Relaxed structures: La2IrPt3Si4

In La2IrPt3Si4, one Pt atom in 12 (4-fold site) was replaced by Ga or Pd. All runs used one cell of 40 atoms, in which the atoms and the lattice relaxed.

La2IrPt3Si4 (P-4m2), relaxed in r2SCAN+rVV10:
{"group": "P-4m2", "cell": {"a": 4.21, "c": 10.065}, "sites": [["Ir", "1a", 0, 0, 0], ["La", "2g", 0, 0.5, 0.2563], ["Pt", "1b", 0.5, 0.5, 0], ["Pt", "2g", 0, 0.5, 0.6222], ["Si", "1c", 0.5, 0.5, 0.5], ["Si", "1d", 0, 0, 0.5], ["Si", "2g", 0, 0.5, 0.8693]]}

Ga substituting for Pt (4-fold site) in La2IrPt3Si4 (P-4m2), 1 in 12, relaxed in r2SCAN:
{"group": "I-4m2", "cell": {"a": 8.509, "c": 19.986}, "sites": [["Ga", "2b", 0, 0, 0.5], ["Ir", "8g", 0.2463, 0.2463, 0], ["La", "8i", 0, 0.2475, 0.3732], ["La", "8i", 0, 0.2508, 0.8713], ["Pt", "2a", 0, 0, 0], ["Pt", "4f", 0, 0.5, 0], ["Pt", "8i", 0, 0.2499, 0.6896], ["Pt", "8i", 0, 0.2507, 0.1892], ["Si", "2c", 0, 0.5, 0.25], ["Si", "2d", 0, 0.5, 0.75], ["Si", "4e", 0, 0, 0.2496], ["Si", "8h", 0.2494, 0.2506, 0.25], ["Si", "8i", 0, 0.2479, 0.0644], ["Si", "8i", 0, 0.2514, 0.5645]]}

Ga substituting for Pt (4-fold site) in La2IrPt3Si4 (P-4m2), 1 in 12, relaxed in PBEsol:
{"group": "I-4m2", "cell": {"a": 8.449, "c": 19.848}, "sites": [["Ga", "2a", 0, 0, 0], ["Ir", "8g", 0.2466, 0.2466, 0.5], ["La", "8i", 0, 0.2477, 0.8734], ["La", "8i", 0, 0.251, 0.3715], ["Pt", "2b", 0, 0, 0.5], ["Pt", "4f", 0, 0.5, 0.5001], ["Pt", "8i", 0, 0.2499, 0.1892], ["Pt", "8i", 0, 0.2505, 0.6889], ["Si", "2c", 0, 0.5, 0.25], ["Si", "2d", 0, 0.5, 0.75], ["Si", "4e", 0, 0, 0.2504], ["Si", "8h", 0.2495, 0.2505, 0.75], ["Si", "8i", 0, 0.2482, 0.5652], ["Si", "8i", 0, 0.2519, 0.0652]]}

Ga substituting for Pt (4-fold site) in La2IrPt3Si4 (P-4m2), 1 in 12, relaxed in r2SCAN+rVV10:
{"group": "I-4m2", "cell": {"a": 8.48, "c": 19.939}, "sites": [["Ga", "2a", 0, 0, 0], ["Ir", "8g", 0.2466, 0.2466, 0.5], ["La", "8i", 0, 0.2477, 0.8733], ["La", "8i", 0, 0.2508, 0.3715], ["Pt", "2b", 0, 0, 0.5], ["Pt", "4f", 0, 0.5, 0.5], ["Pt", "8i", 0, 0.2499, 0.1894], ["Pt", "8i", 0, 0.2506, 0.689], ["Si", "2c", 0, 0.5, 0.25], ["Si", "2d", 0, 0.5, 0.75], ["Si", "4e", 0, 0, 0.2504], ["Si", "8h", 0.2494, 0.2506, 0.75], ["Si", "8i", 0, 0.248, 0.5647], ["Si", "8i", 0, 0.2514, 0.0648]]}

Pd substituting for Pt (4-fold site) in La2IrPt3Si4 (P-4m2), 1 in 12, relaxed in r2SCAN:
{"group": "I-4m2", "cell": {"a": 8.487, "c": 20.048}, "sites": [["Ir", "8g", 0.2492, 0.2492, 0.5], ["La", "8i", 0, 0.2504, 0.8719], ["La", "8i", 0, 0.2505, 0.3715], ["Pd", "2a", 0, 0, 0], ["Pt", "2b", 0, 0, 0.5], ["Pt", "4f", 0, 0.5, 0], ["Pt", "8i", 0, 0.2498, 0.189], ["Pt", "8i", 0, 0.25, 0.6892], ["Si", "2c", 0, 0.5, 0.25], ["Si", "2d", 0, 0.5, 0.75], ["Si", "4e", 0, 0, 0.2499], ["Si", "8h", 0.25, 0.25, 0.75], ["Si", "8i", 0, 0.2492, 0.5644], ["Si", "8i", 0, 0.2511, 0.0638]]}

Pd substituting for Pt (4-fold site) in La2IrPt3Si4 (P-4m2), 1 in 12, relaxed in PBEsol:
{"group": "I-4m2", "cell": {"a": 8.415, "c": 19.952}, "sites": [["Ir", "8g", 0.2494, 0.2494, 0], ["La", "8i", 0, 0.2503, 0.8717], ["La", "8i", 0, 0.2504, 0.3719], ["Pd", "2b", 0, 0, 0.5], ["Pt", "2a", 0, 0, 0], ["Pt", "4f", 0, 0.5, 0], ["Pt", "8i", 0, 0.2498, 0.6886], ["Pt", "8i", 0, 0.25, 0.1888], ["Si", "2c", 0, 0.5, 0.25], ["Si", "2d", 0, 0.5, 0.75], ["Si", "4e", 0, 0, 0.2501], ["Si", "8h", 0.25, 0.25, 0.75], ["Si", "8i", 0, 0.2491, 0.0654], ["Si", "8i", 0, 0.2505, 0.5649]]}

Pd substituting for Pt (4-fold site) in La2IrPt3Si4 (P-4m2), 1 in 12, relaxed in r2SCAN+rVV10:
{"group": "I-4m2", "cell": {"a": 8.454, "c": 20.013}, "sites": [["Ir", "8g", 0.2493, 0.2493, 0.5], ["La", "8i", 0, 0.2504, 0.3716], ["La", "8i", 0, 0.2504, 0.872], ["Pd", "2a", 0, 0, 0], ["Pt", "2b", 0, 0, 0.5], ["Pt", "4f", 0, 0.5, 0], ["Pt", "8i", 0, 0.2498, 0.1888], ["Pt", "8i", 0, 0.25, 0.689], ["Si", "2c", 0, 0.5, 0.25], ["Si", "2d", 0, 0.5, 0.75], ["Si", "4e", 0, 0, 0.2499], ["Si", "8h", 0.25, 0.25, 0.25], ["Si", "8i", 0, 0.2492, 0.5648], ["Si", "8i", 0, 0.251, 0.0642]]}
